Relaxed structures: Pd3In

In Pd3In, one In atom in 8 was replaced by Ge, Ag or Tl. All runs used one cell of 32 atoms, in which the atoms and the lattice relaxed.

Ge substituting for In in Pd3In (I4/mmm), 1 in 8, relaxed in r2SCAN:
{"group": "I4/mmm", "cell": {"a": 8.262, "c": 14.851}, "sites": [["Ge", "2b", 0, 0, 0.5], ["In", "2a", 0, 0, 0], ["In", "4c", 0, 0.5, 0], ["In", "8f", 0.25, 0.25, 0.25], ["Pd", "4d", 0, 0.5, 0.25], ["Pd", "4e", 0, 0, 0.2507], ["Pd", "8h", 0.2451, 0.2451, 0], ["Pd", "16n", 0, 0.2436, 0.3804], ["Pd", "16n", 0, 0.251, 0.1262]]}

Ge substituting for In in Pd3In (I4/mmm), 1 in 8, relaxed in PBEsol:
{"group": "I4/mmm", "cell": {"a": 8.188, "c": 14.8}, "sites": [["Ge", "2b", 0, 0, 0.5], ["In", "2a", 0, 0, 0], ["In", "4c", 0, 0.5, 0], ["In", "8f", 0.25, 0.25, 0.25], ["Pd", "4d", 0, 0.5, 0.25], ["Pd", "4e", 0, 0, 0.2505], ["Pd", "8h", 0.2459, 0.2459, 0], ["Pd", "16n", 0, 0.2438, 0.38], ["Pd", "16n", 0, 0.2509, 0.126]]}

Ge substituting for In in Pd3In (I4/mmm), 1 in 8, relaxed in HISS:
{"group": "I4/mmm", "cell": {"a": 8.347, "c": 14.502}, "sites": [["Ge", "2b", 0, 0, 0.5], ["In", "2a", 0, 0, 0], ["In", "4c", 0, 0.5, 0], ["In", "8f", 0.25, 0.25, 0.25], ["Pd", "4d", 0, 0.5, 0.25], ["Pd", "4e", 0, 0, 0.2507], ["Pd", "8h", 0.2442, 0.2442, 0], ["Pd", "16n", 0, 0.2427, 0.3812], ["Pd", "16n", 0, 0.2509, 0.1265]]}

Ge substituting for In in Pd3In (I4/mmm), 1 in 8, relaxed in HSE06:
{"group": "I4/mmm", "cell": {"a": 8.344, "c": 14.59}, "sites": [["Ge", "2b", 0, 0, 0.5], ["In", "2a", 0, 0, 0], ["In", "4c", 0, 0.5, 0], ["In", "8f", 0.25, 0.25, 0.25], ["Pd", "4d", 0, 0.5, 0.25], ["Pd", "4e", 0, 0, 0.2506], ["Pd", "8h", 0.2444, 0.2444, 0], ["Pd", "16n", 0, 0.2427, 0.3811], ["Pd", "16n", 0, 0.2509, 0.1264]]}

Ag substituting for In in Pd3In (I4/mmm), 1 in 8, relaxed in r2SCAN:
{"group": "I4/mmm", "cell": {"a": 8.221, "c": 15.075}, "sites": [["Ag", "2b", 0, 0, 0.5], ["In", "2a", 0, 0, 0], ["In", "4c", 0, 0.5, 0], ["In", "8f", 0.25, 0.25, 0.25], ["Pd", "4d", 0, 0.5, 0.25], ["Pd", "4e", 0, 0, 0.25], ["Pd", "8h", 0.2488, 0.2488, 0.5], ["Pd", "16n", 0, 0.25, 0.3746], ["Pd", "16n", 0, 0.2502, 0.1248]]}

Ag substituting for In in Pd3In (I4/mmm), 1 in 8, relaxed in PBEsol:
{"group": "I4/mmm", "cell": {"a": 8.144, "c": 15.023}, "sites": [["Ag", "2b", 0, 0, 0.5], ["In", "2a", 0, 0, 0], ["In", "4c", 0, 0.5, 0], ["In", "8f", 0.25, 0.25, 0.25], ["Pd", "4d", 0, 0.5, 0.25], ["Pd", "4e", 0, 0, 0.2498], ["Pd", "8h", 0.2484, 0.2484, 0.5], ["Pd", "16n", 0, 0.2495, 0.3748], ["Pd", "16n", 0, 0.2503, 0.1247]]}

Ag substituting for In in Pd3In (I4/mmm), 1 in 8, relaxed in HISS:
{"group": "I4/mmm", "cell": {"a": 8.26, "c": 14.921}, "sites": [["Ag", "2b", 0, 0, 0.5], ["In", "2a", 0, 0, 0], ["In", "4c", 0, 0.5, 0], ["In", "8f", 0.25, 0.25, 0.25], ["Pd", "4d", 0, 0.5, 0.25], ["Pd", "4e", 0, 0, 0.2501], ["Pd", "8h", 0.2494, 0.2494, 0.5], ["Pd", "16n", 0, 0.2501, 0.1249], ["Pd", "16n", 0, 0.2509, 0.3741]]}

Ag substituting for In in Pd3In (I4/mmm), 1 in 8, relaxed in HSE06:
{"group": "I4/mmm", "cell": {"a": 8.266, "c": 14.961}, "sites": [["Ag", "2b", 0, 0, 0.5], ["In", "2a", 0, 0, 0], ["In", "4c", 0, 0.5, 0], ["In", "8f", 0.25, 0.25, 0.25], ["Pd", "4d", 0, 0.5, 0.25], ["Pd", "4e", 0, 0, 0.2501], ["Pd", "8h", 0.2491, 0.2491, 0.5], ["Pd", "16n", 0, 0.2502, 0.1249], ["Pd", "16n", 0, 0.2505, 0.3743]]}

Tl substituting for In in Pd3In (I4/mmm), 1 in 8, relaxed in r2SCAN:
{"group": "I4/mmm", "cell": {"a": 8.255, "c": 15.076}, "sites": [["In", "2a", 0, 0, 0], ["In", "4c", 0, 0.5, 0], ["In", "8f", 0.25, 0.25, 0.25], ["Pd", "4d", 0, 0.5, 0.25], ["Pd", "4e", 0, 0, 0.2504], ["Pd", "8h", 0.2479, 0.2479, 0], ["Pd", "16n", 0, 0.2496, 0.1255], ["Pd", "16n", 0, 0.252, 0.3744], ["Tl", "2b", 0, 0, 0.5]]}

Tl substituting for In in Pd3In (I4/mmm), 1 in 8, relaxed in PBEsol:
{"group": "I4/mmm", "cell": {"a": 8.183, "c": 15.008}, "sites": [["In", "2a", 0, 0, 0], ["In", "4c", 0, 0.5, 0], ["In", "8f", 0.25, 0.25, 0.25], ["Pd", "4d", 0, 0.5, 0.25], ["Pd", "4e", 0, 0, 0.2504], ["Pd", "8h", 0.2482, 0.2482, 0], ["Pd", "16n", 0, 0.2497, 0.1254], ["Pd", "16n", 0, 0.2518, 0.3745], ["Tl", "2b", 0, 0, 0.5]]}

Tl substituting for In in Pd3In (I4/mmm), 1 in 8, relaxed in HISS:
{"group": "I4/mmm", "cell": {"a": 8.308, "c": 14.842}, "sites": [["In", "2a", 0, 0, 0], ["In", "4c", 0, 0.5, 0], ["In", "8f", 0.25, 0.25, 0.25], ["Pd", "4d", 0, 0.5, 0.25], ["Pd", "4e", 0, 0, 0.2503], ["Pd", "8h", 0.2484, 0.2484, 0], ["Pd", "16n", 0, 0.2497, 0.1254], ["Pd", "16n", 0, 0.2518, 0.3744], ["Tl", "2b", 0, 0, 0.5]]}

Tl substituting for In in Pd3In (I4/mmm), 1 in 8, relaxed in HSE06:
{"group": "I4/mmm", "cell": {"a": 8.316, "c": 14.889}, "sites": [["In", "2a", 0, 0, 0], ["In", "4c", 0, 0.5, 0], ["In", "8f", 0.25, 0.25, 0.25], ["Pd", "4d", 0, 0.5, 0.25], ["Pd", "4e", 0, 0, 0.2503], ["Pd", "8h", 0.2483, 0.2483, 0], ["Pd", "16n", 0, 0.2497, 0.1254], ["Pd", "16n", 0, 0.2518, 0.3745], ["Tl", "2b", 0, 0, 0.5]]}
